Relaxed structures: C10H8BCl2N2

In C10H8BCl2N2, every Cl atom was replaced by F or I. Each began in the structure of C10H8BCl2N2, and the atoms and the lattice relaxed within its symmetry.

C10H8BCl2N2 (P-1), relaxed in rVV10 (our DFT code):
{"group": "P-1", "cell": {"a": 6.875, "b": 8.618, "c": 9.241, "alpha": 68.86, "beta": 77.32, "gamma": 86.41}, "sites": [["B", "2i", 0.2727, 0.3289, 0.3376], ["C", "2i", 0.1403, 0.1044, 0.7884], ["C", "2i", 0.1571, 0.2411, 0.8363], ["C", "2i", 0.1719, 0.128, 0.6296], ["C", "2i", 0.2043, 0.3989, 0.7216], ["C", "2i", 0.2335, 0.4199, 0.5613], ["C", "2i", 0.2764, 0.5646, 0.4206], ["C", "2i", 0.2947, 0.7324, 0.3989], ["C", "2i", 0.3283, 0.6325, 0.1387], ["C", "2i", 0.329, 0.8506, 0.2458], ["C", "2i", 0.3484, 0.7986, 0.1142], ["Cl", "2i", 0.0856, 0.261, 0.2504], ["Cl", "2i", 0.4773, 0.7685, 0.7242], ["H", "2i", 0.1032, 0.9799, 0.875], ["H", "2i", 0.138, 0.2237, 0.9614], ["H", "2i", 0.1624, 0.0274, 0.5864], ["H", "2i", 0.2185, 0.5062, 0.7544], ["H", "2i", 0.2812, 0.7679, 0.5023], ["H", "2i", 0.3406, 0.5865, 0.0419], ["H", "2i", 0.3437, 0.9815, 0.2281], ["H", "2i", 0.3783, 0.8875, 0.9931], ["N", "2i", 0.2176, 0.2823, 0.5173], ["N", "2i", 0.2928, 0.5168, 0.2887]]}

C10H8BCl2N2 (P-1), relaxed in BEEF-vdW (VASP):
{"group": "P-1", "cell": {"a": 7.389, "b": 8.872, "c": 9.481, "alpha": 68.51, "beta": 78.23, "gamma": 87.16}, "sites": [["B", "2i", 0.2759, 0.3283, 0.3385], ["C", "2i", 0.1445, 0.1095, 0.7784], ["C", "2i", 0.1572, 0.2431, 0.8245], ["C", "2i", 0.1791, 0.1324, 0.6239], ["C", "2i", 0.2019, 0.3962, 0.7127], ["C", "2i", 0.2342, 0.4164, 0.5563], ["C", "2i", 0.275, 0.5574, 0.4197], ["C", "2i", 0.2894, 0.721, 0.399], ["C", "2i", 0.323, 0.8367, 0.2504], ["C", "2i", 0.3282, 0.6258, 0.1455], ["C", "2i", 0.3437, 0.7874, 0.1218], ["Cl", "2i", 0.0988, 0.2646, 0.2537], ["Cl", "2i", 0.4959, 0.7636, 0.719], ["H", "2i", 0.109, 0.9889, 0.8626], ["H", "2i", 0.1347, 0.2264, 0.9457], ["H", "2i", 0.1733, 0.0348, 0.5823], ["H", "2i", 0.2119, 0.5002, 0.7446], ["H", "2i", 0.2736, 0.7551, 0.4991], ["H", "2i", 0.3347, 0.9635, 0.2333], ["H", "2i", 0.3422, 0.5817, 0.0517], ["H", "2i", 0.3721, 0.8746, 0.0046], ["N", "2i", 0.2234, 0.2822, 0.5141], ["N", "2i", 0.2945, 0.5121, 0.291]]}

C10H8BCl2N2 (P-1), relaxed in r2SCAN+D3(BJ) (our DFT code):
{"group": "P-1", "cell": {"a": 6.876, "b": 8.628, "c": 9.291, "alpha": 68.52, "beta": 76.96, "gamma": 86.09}, "sites": [["B", "2i", 0.2732, 0.3293, 0.338], ["C", "2i", 0.1398, 0.1051, 0.7849], ["C", "2i", 0.1573, 0.2406, 0.8321], ["C", "2i", 0.1716, 0.1295, 0.6275], ["C", "2i", 0.2049, 0.3975, 0.7181], ["C", "2i", 0.2339, 0.4188, 0.5593], ["C", "2i", 0.2766, 0.5631, 0.4196], ["C", "2i", 0.2944, 0.7298, 0.3978], ["C", "2i", 0.3273, 0.6315, 0.1408], ["C", "2i", 0.3276, 0.8478, 0.246], ["C", "2i", 0.3466, 0.7966, 0.1157], ["Cl", "2i", 0.0878, 0.2627, 0.2528], ["Cl", "2i", 0.4789, 0.767, 0.7233], ["H", "2i", 0.1022, 0.9812, 0.8709], ["H", "2i", 0.1384, 0.2226, 0.9559], ["H", "2i", 0.1622, 0.0301, 0.5845], ["H", "2i", 0.22, 0.5038, 0.7502], ["H", "2i", 0.2808, 0.7647, 0.5001], ["H", "2i", 0.3391, 0.5856, 0.0454], ["H", "2i", 0.3414, 0.978, 0.2281], ["H", "2i", 0.3757, 0.8853, 0.9955], ["N", "2i", 0.2177, 0.2828, 0.5162], ["N", "2i", 0.2925, 0.5163, 0.2893]]}

C10H8BCl2N2 (P-1), relaxed in LDA (CP2K):
{"group": "P-1", "cell": {"a": 6.612, "b": 8.47, "c": 9.095, "alpha": 68.96, "beta": 77.09, "gamma": 86.48}, "sites": [["B", "2i", 0.2746, 0.3286, 0.3368], ["C", "2i", 0.1374, 0.1032, 0.7902], ["C", "2i", 0.1551, 0.2408, 0.8385], ["C", "2i", 0.1702, 0.1268, 0.6301], ["C", "2i", 0.2041, 0.3998, 0.7227], ["C", "2i", 0.2345, 0.4203, 0.5616], ["C", "2i", 0.2779, 0.566, 0.4201], ["C", "2i", 0.2958, 0.7349, 0.3985], ["C", "2i", 0.329, 0.8543, 0.2443], ["C", "2i", 0.3292, 0.6338, 0.137], ["C", "2i", 0.3487, 0.8015, 0.1122], ["Cl", "2i", 0.0821, 0.259, 0.2512], ["Cl", "2i", 0.4701, 0.7681, 0.7271], ["H", "2i", 0.0977, 0.9761, 0.8783], ["H", "2i", 0.136, 0.2233, 0.9659], ["H", "2i", 0.1595, 0.024, 0.5863], ["H", "2i", 0.219, 0.5102, 0.7552], ["H", "2i", 0.2824, 0.7703, 0.5046], ["H", "2i", 0.3423, 0.5871, 0.038], ["H", "2i", 0.3434, 0.988, 0.2267], ["H", "2i", 0.3788, 0.8916, 0.9883], ["N", "2i", 0.2186, 0.282, 0.5173], ["N", "2i", 0.2943, 0.5176, 0.2879]]}

C10H8BF2N2 (P-1), relaxed in r2SCAN+D3(BJ) (our DFT code):
{"group": "P-1", "cell": {"a": 6.715, "b": 8.224, "c": 8.286, "alpha": 100.17, "beta": 100.46, "gamma": 98.03}, "sites": [["B", "2i", 0.2494, 0.3242, 0.6774], ["C", "2i", 0.1413, 0.1275, 0.2088], ["C", "2i", 0.1564, 0.2748, 0.1434], ["C", "2i", 0.1688, 0.1396, 0.3784], ["C", "2i", 0.1995, 0.43, 0.2526], ["C", "2i", 0.2286, 0.4375, 0.4237], ["C", "2i", 0.2716, 0.5768, 0.5617], ["C", "2i", 0.3031, 0.748, 0.5679], ["C", "2i", 0.3225, 0.6245, 0.859], ["C", "2i", 0.341, 0.8585, 0.7218], ["C", "2i", 0.3521, 0.7943, 0.8696], ["F", "2i", 0.0809, 0.2518, 0.7334], ["F", "2i", 0.4243, 0.2681, 0.7516], ["H", "2i", 0.1061, 0.0043, 0.128], ["H", "2i", 0.1347, 0.2669, 0.0095], ["H", "2i", 0.1553, 0.0308, 0.4349], ["H", "2i", 0.2091, 0.5459, 0.2076], ["H", "2i", 0.2979, 0.792, 0.4519], ["H", "2i", 0.3329, 0.5687, 0.9684], ["H", "2i", 0.3654, 0.9925, 0.7289], ["H", "2i", 0.3845, 0.8763, 0.9919], ["N", "2i", 0.2138, 0.2907, 0.4844], ["N", "2i", 0.2803, 0.5173, 0.7088]]}

C10H8BI2N2 (P-1), relaxed in BEEF-vdW (VASP):
{"group": "P-1", "cell": {"a": 8.041, "b": 9.406, "c": 10.184, "alpha": 117.5, "beta": 97.12, "gamma": 94.97}, "sites": [["B", "2i", 0.2632, 0.3104, 0.6595], ["C", "2i", 0.1383, 0.1322, 0.2323], ["C", "2i", 0.1607, 0.9697, 0.1891], ["C", "2i", 0.1657, 0.2452, 0.3823], ["C", "2i", 0.2069, 0.9252, 0.299], ["C", "2i", 0.2308, 0.0417, 0.4508], ["C", "2i", 0.2725, 0.0293, 0.5845], ["C", "2i", 0.2936, 0.8949, 0.6061], ["C", "2i", 0.3236, 0.2038, 0.8513], ["C", "2i", 0.3289, 0.9162, 0.7512], ["C", "2i", 0.345, 0.0738, 0.8755], ["H", "2i", 0.1009, 0.1698, 0.1489], ["H", "2i", 0.1432, 0.8804, 0.0712], ["H", "2i", 0.1523, 0.371, 0.4214], ["H", "2i", 0.2246, 0.8019, 0.2691], ["H", "2i", 0.282, 0.7763, 0.5093], ["H", "2i", 0.3356, 0.3265, 0.9419], ["H", "2i", 0.3451, 0.8129, 0.7689], ["H", "2i", 0.3743, 0.0945, 0.9901], ["I", "2i", 0.0777, 0.4761, 0.7719], ["I", "2i", 0.4753, 0.5207, 0.2868], ["N", "2i", 0.212, 0.2025, 0.4908], ["N", "2i", 0.2868, 0.1832, 0.7088]]}

C10H8BI2N2 (P-1), relaxed in r2SCAN+D3(BJ) (our DFT code):
{"group": "P-1", "cell": {"a": 7.595, "b": 9.061, "c": 9.887, "alpha": 62.9, "beta": 76.73, "gamma": 82.42}, "sites": [["B", "2i", 0.2463, 0.349, 0.3398], ["C", "2i", 0.1286, 0.0986, 0.7761], ["C", "2i", 0.1456, 0.1368, 0.623], ["C", "2i", 0.166, 0.2179, 0.819], ["C", "2i", 0.2162, 0.3746, 0.7059], ["C", "2i", 0.2272, 0.4117, 0.5516], ["C", "2i", 0.2697, 0.5603, 0.414], ["C", "2i", 0.2992, 0.719, 0.3906], ["C", "2i", 0.3083, 0.6517, 0.1418], ["C", "2i", 0.3323, 0.8443, 0.2413], ["C", "2i", 0.3391, 0.8088, 0.1154], ["H", "2i", 0.0883, 0.9754, 0.8621], ["H", "2i", 0.1223, 0.0491, 0.5834], ["H", "2i", 0.1586, 0.1876, 0.9394], ["H", "2i", 0.2475, 0.4684, 0.735], ["H", "2i", 0.2957, 0.7423, 0.4893], ["H", "2i", 0.3127, 0.6172, 0.0498], ["H", "2i", 0.3549, 0.9684, 0.2223], ["H", "2i", 0.3681, 0.9034, 0.9972], ["I", "2i", 0.0618, 0.2938, 0.224], ["I", "2i", 0.47, 0.7804, 0.7112], ["N", "2i", 0.1943, 0.2903, 0.5118], ["N", "2i", 0.2725, 0.5293, 0.2881]]}

C10H8BI2N2 (P-1), relaxed in LDA (CP2K):
{"group": "P-1", "cell": {"a": 7.388, "b": 8.845, "c": 9.685, "alpha": 62.96, "beta": 76.49, "gamma": 82.31}, "sites": [["B", "2i", 0.247, 0.349, 0.3404], ["C", "2i", 0.125, 0.0946, 0.7842], ["C", "2i", 0.1419, 0.1331, 0.6283], ["C", "2i", 0.1655, 0.2158, 0.8275], ["C", "2i", 0.2181, 0.3755, 0.7119], ["C", "2i", 0.2286, 0.4131, 0.5553], ["C", "2i", 0.2722, 0.5643, 0.4152], ["C", "2i", 0.302, 0.7265, 0.3912], ["C", "2i", 0.3111, 0.657, 0.1382], ["C", "2i", 0.3346, 0.8545, 0.239], ["C", "2i", 0.3416, 0.8178, 0.1113], ["H", "2i", 0.0812, 0.9679, 0.8732], ["H", "2i", 0.1143, 0.0425, 0.5886], ["H", "2i", 0.1587, 0.185, 0.9514], ["H", "2i", 0.2515, 0.4728, 0.7413], ["H", "2i", 0.2998, 0.7505, 0.493], ["H", "2i", 0.3168, 0.6216, 0.0428], ["H", "2i", 0.3575, 0.9829, 0.2198], ["H", "2i", 0.3709, 0.9154, 0.9891], ["I", "2i", 0.0585, 0.2945, 0.2217], ["I", "2i", 0.4638, 0.7861, 0.7117], ["N", "2i", 0.194, 0.2893, 0.5148], ["N", "2i", 0.2751, 0.5322, 0.2875]]}
